Computed properties of Li2MgThTe4 (P2/m)

This crystal was modelled from Li2CaThTe4 (P2/m) by replacing Ca by Mg.

The DFT code relaxed the cell in r2SCAN, with the DFT code's soft PAW datasets, plane waves to 500 eV, Gaussian smearing of 0.02 eV. A copy was also relaxed with the hybrid HSE06 and PBEsol.

Computing times, on virtual CPUs of a shared Intel Xeon server
Method | k-points | One run
r2SCAN | 4×6×4 | 1.7 min on 2 CPUs
PBEsol | 4×6×4 | 82 s on 1 CPU
HSE06 | 2×4×2 | 3 min on 1 CPU
CAM-B3LYP | 2×4×2 | 4.5 min on 1 CPU
One run is the wall time to compute the 8-atom cell from scratch, at fixed geometry with those k-points, plus any analysis of its bands, orbitals and charges, which differs between methods. Semilocal runs correct the energies, forces and stresses of HSE06 and CAM-B3LYP for a coarse k-mesh, and a single run's time leaves them out.

Spin-orbit coupling is left out of the properties listed below, though the crystal holds Te and Th. The HSE06 k-mesh is coarse, which can put its gap about 0.05 eV off.

The crystal is monoclinic (P2/m). Its primitive cell in JSON:
{"lattice_angstrom": [[7.4761, 0.0, 0.0577], [0.0, 4.3957, 0.0], [-2.4921, 0.0, 7.0216]], "species": ["Li", "Li", "Mg", "Te", "Te", "Te", "Te", "Th"], "fractional": [[0.0, 0.0, 0.0], [0.0, 0.5, 0.5], [0.5, 0.5, 0.0], [0.2569, 0.0, 0.7659], [0.7431, 0.0, 0.2341], [0.2401, 0.5, 0.2441], [0.7599, 0.5, 0.7559], [0.5, 0.0, 0.5]]}

Band gap (eV): r2SCAN gives 1.37, HSE06 gives 1.54, PBEsol gives 0.86
Formation energy (eV/atom): r2SCAN gives −1.224, HSE06 gives −1.200, PBEsol gives −1.012
Volume per atom (Å³): r2SCAN gives 28.92, HSE06 gives 28.42, PBEsol gives 27.51
Mean static permittivity: r2SCAN gives 27.7

In r2SCAN the valence edge is mainly Te p; the conduction edge is mainly Th d. CAM-B3LYP typically makes a semiconductor's gap 2.5 eV too wide. The hybrid CAM-B3LYP in a DFT program disagrees on the band gap, giving 4.31 eV.

At 0 K, r2SCAN finds no imaginary vibration at the zone centre, though the hybrid CAM-B3LYP in a DFT program finds it unstable, with imaginary vibration at the zone centre (down to 87i cm⁻¹).